Relaxed structures: Ag4CuIn

Films of Ag4CuIn with (010) faces were cut to different thicknesses. Each has the bulk's composition, and bare surfaces. Indices refer to the conventional cell of the ordered crystal (Amm2). The in-plane lattice was held at the bulk's, and all atoms relaxed.

Ag4CuIn (Amm2), relaxed in PBEsol:
{"group": "Amm2", "cell": {"a": 4.645, "b": 2.943, "c": 14.591}, "sites": [["Ag", "2a", 0, 0, 0.2289], ["Ag", "2a", 0, 0, 0.8877], ["Ag", "2b", 0.5, 0, 0.1165], ["Ag", "2b", 0.5, 0, 0.4337], ["Cu", "2b", 0.5, 0, 0.776], ["In", "2a", 0, 0, 0.5571]]}

The (010) surface of Ag4CuIn (Amm2), 4.4 Å film, relaxed in r2SCAN:
18
Lattice="14.7549 0 0 0 4.6915 0 0 0 15.9438" pbc="T T F"
In 0.788 0 6.25
Ag 5.528 0 6.571
Ag 10.765 0 6.571
Ag 9.211 2.346 6.596
Ag 13.88 2.346 6.564
Cu 4.125 2.346 6.808
Ag 3.154 0 7.972
In 8.169 0 7.972
Ag 13.12 0 7.972
Ag 1.668 2.346 7.972
Ag 6.524 2.346 7.972
Cu 11.565 2.346 7.972
Cu 4.125 2.346 9.136
Ag 9.211 2.346 9.348
Ag 5.528 0 9.372
Ag 10.765 0 9.373
Ag 13.88 2.346 9.38
In 0.788 0 9.693

The (010) surface of Ag4CuIn (Amm2), 4.4 Å film, relaxed in PBEsol:
18
Lattice="14.5897 0 0 0 4.6445 0 0 0 15.9438" pbc="T T F"
In 0.777 0 6.295
Ag 5.486 0 6.585
Ag 10.642 0 6.585
Ag 9.093 2.322 6.601
Ag 13.717 2.322 6.575
Cu 4.083 2.322 6.808
Ag 3.134 0 7.972
In 8.086 0 7.972
Ag 12.975 0 7.972
Ag 1.647 2.322 7.972
Ag 6.457 2.322 7.972
Cu 11.416 2.322 7.972
Cu 4.083 2.322 9.135
Ag 9.093 2.322 9.343
Ag 5.486 0 9.359
Ag 10.642 0 9.359
Ag 13.717 2.322 9.369
In 0.777 0 9.649

The (010) surface of Ag4CuIn (Amm2), 5.9 Å film, relaxed in r2SCAN:
24
Lattice="14.7549 0 0 0 4.6915 0 0 0 17.4157" pbc="T T F"
In 2.325 0 6.364
In 7.377 0 6.54
Ag 13.479 2.346 6.64
Ag 11.935 0 6.665
Ag 9.043 2.346 6.686
Cu 3.781 2.346 6.922
Ag 4.781 0 7.828
Ag 14.522 0 7.762
Ag 1.35 2.346 7.824
Ag 6.33 2.346 7.865
Ag 9.689 0 8.133
Cu 11.295 2.346 8.067
Ag 2.312 0 9.283
Cu 3.917 2.346 9.349
Ag 12.159 0 9.587
Ag 8.728 2.346 9.592
Ag 13.707 2.346 9.551
Ag 7.144 0 9.654
Cu 11.158 2.346 10.494
Ag 1.665 2.346 10.73
Ag 4.557 0 10.75
Ag 6.101 2.346 10.776
In -0.001 0 10.876
In 9.703 0 11.051

The (010) surface of Ag4CuIn (Amm2), 5.9 Å film, relaxed in PBEsol:
24
Lattice="14.5897 0 0 0 4.6445 0 0 0 17.4157" pbc="T T F"
In 2.299 0 6.385
In 7.282 0 6.56
Ag 11.799 0 6.69
Ag 8.934 2.322 6.709
Ag 13.328 2.322 6.665
Cu 3.757 2.322 6.906
Ag 4.723 0 7.846
Ag 14.356 0 7.775
Ag 1.344 2.322 7.829
Ag 6.275 2.322 7.884
Ag 9.574 0 8.138
Cu 11.163 2.322 8.092
Ag 2.279 0 9.277
Cu 3.868 2.322 9.324
Ag 13.57 2.322 9.532
Ag 7.062 0 9.641
Ag 12.018 0 9.569
Ag 8.639 2.322 9.587
Cu 11.052 2.322 10.51
Ag 4.504 0 10.725
Ag 1.639 2.322 10.706
Ag 6.033 2.322 10.751
In 14.577 0 10.855
In 9.594 0 11.031

The (010) surface of Ag4CuIn (Amm2), 7.4 Å film, relaxed in r2SCAN:
30
Lattice="14.7549 0 0 0 4.6915 0 0 0 18.8876" pbc="T T F"
In 0.728 0 6.092
Ag 13.647 2.346 6.504
Ag 5.6 0 6.624
Ag 10.928 0 6.577
Ag 9.386 2.346 6.637
Cu 4.133 2.346 7.035
Ag 1.537 2.346 7.724
Ag 3.17 0 7.835
In 8.243 0 7.769
Ag 13.219 0 7.982
Ag 6.529 2.346 7.983
Cu 11.543 2.346 8.146
In 0.925 0 9.444
Ag 5.543 0 9.444
Ag 10.763 0 9.444
Cu 3.811 2.346 9.444
Ag 9.054 2.346 9.444
Ag 13.901 2.346 9.444
Cu 11.543 2.346 10.741
Ag 13.219 0 10.906
Ag 6.529 2.346 10.905
Ag 3.17 0 11.053
In 8.243 0 11.119
Ag 1.537 2.346 11.164
Cu 4.133 2.346 11.852
Ag 5.6 0 12.264
Ag 10.928 0 12.31
Ag 9.386 2.346 12.25
Ag 13.647 2.346 12.383
In 0.728 0 12.795

The (010) surface of Ag4CuIn (Amm2), 7.4 Å film, relaxed in PBEsol:
30
Lattice="14.5897 0 0 0 4.6445 0 0 0 18.8876" pbc="T T F"
In 0.727 0 6.132
Ag 13.521 2.322 6.543
Ag 5.538 0 6.638
Ag 10.784 0 6.607
Ag 9.245 2.322 6.654
Cu 4.083 2.322 7.023
In 8.146 0 7.786
Ag 1.527 2.322 7.761
Ag 3.156 0 7.886
Ag 13.06 0 7.998
Ag 6.452 2.322 7.997
Cu 11.399 2.322 8.145
In 0.904 0 9.444
Ag 5.528 0 9.444
Ag 10.633 0 9.444
Cu 3.819 2.322 9.444
Ag 8.945 2.322 9.444
Ag 13.738 2.322 9.444
Cu 11.399 2.322 10.742
Ag 13.06 0 10.89
Ag 6.452 2.322 10.891
Ag 3.156 0 11.002
In 8.146 0 11.102
Ag 1.527 2.322 11.127
Cu 4.083 2.322 11.864
Ag 5.538 0 12.25
Ag 9.245 2.322 12.233
Ag 10.784 0 12.28
Ag 13.521 2.322 12.345
In 0.727 0 12.756

The (010) surface of Ag4CuIn (Amm2), 8.8 Å film, relaxed in r2SCAN:
36
Lattice="14.7549 0 0 0 4.6915 0 0 0 20.3595" pbc="T T F"
In 0.668 0 6.427
Ag 5.412 0 6.473
Ag 9.604 2.346 6.471
Ag 11.098 0 6.611
Ag 13.681 2.346 6.695
In 8.228 0 7.002
Cu 4.099 2.346 7.18
Ag 6.656 2.346 7.642
Ag 3.08 0 7.952
Ag 1.504 2.346 8.045
Ag 13.237 0 8.228
Cu 11.573 2.346 8.237
Ag 5.621 0 9.19
Ag 9.058 2.346 9.249
Ag 10.75 0 9.46
Cu 3.917 2.346 9.581
Ag 13.804 2.346 9.76
In 0.805 0 9.863
In 8.182 0 10.497
Ag 6.426 2.346 10.6
Cu 11.294 2.346 10.779
Ag 3.373 0 10.899
Ag 1.68 2.346 11.11
Ag 12.999 0 11.17
Ag 5.86 0 12.132
Cu 4.195 2.346 12.122
Ag 8.882 2.346 12.314
Ag 10.457 0 12.408
Ag 14.033 2.346 12.718
Cu 11.477 2.346 13.179
In 0.851 0 13.357
Ag 3.721 0 13.749
Ag 6.304 2.346 13.665
In 8.045 0 13.932
Ag 12.789 0 13.886
Ag 2.227 2.346 13.888

The (010) surface of Ag4CuIn (Amm2), 8.8 Å film, relaxed in PBEsol:
36
Lattice="14.5897 0 0 0 4.6445 0 0 0 20.3595" pbc="T T F"
In 0.668 0 6.45
Ag 5.371 0 6.517
Ag 9.466 2.322 6.506
Ag 10.961 0 6.641
Ag 13.53 2.322 6.721
In 8.146 0 7.158
Cu 4.038 2.322 7.16
Ag 6.554 2.322 7.714
Ag 3.062 0 7.978
Ag 1.488 2.322 8.058
Ag 13.089 0 8.23
Cu 11.433 2.322 8.245
Ag 5.575 0 9.217
Ag 8.952 2.322 9.267
Ag 10.632 0 9.467
Cu 3.885 2.322 9.565
Ag 13.652 2.322 9.736
In 0.806 0 9.823
In 8.101 0 10.536
Ag 6.357 2.322 10.623
Cu 11.18 2.322 10.794
Ag 3.338 0 10.892
Ag 12.87 0 11.142
Ag 1.657 2.322 11.093
Ag 5.794 0 12.13
Cu 4.138 2.322 12.114
Ag 8.783 2.322 12.301
Ag 10.357 0 12.382
Ag 13.849 2.322 12.645
In 0.851 0 13.202
Cu 11.332 2.322 13.199
Ag 6.235 2.322 13.639
Ag 3.666 0 13.719
Ag 12.666 0 13.843
In 7.962 0 13.91
Ag 2.171 2.322 13.853
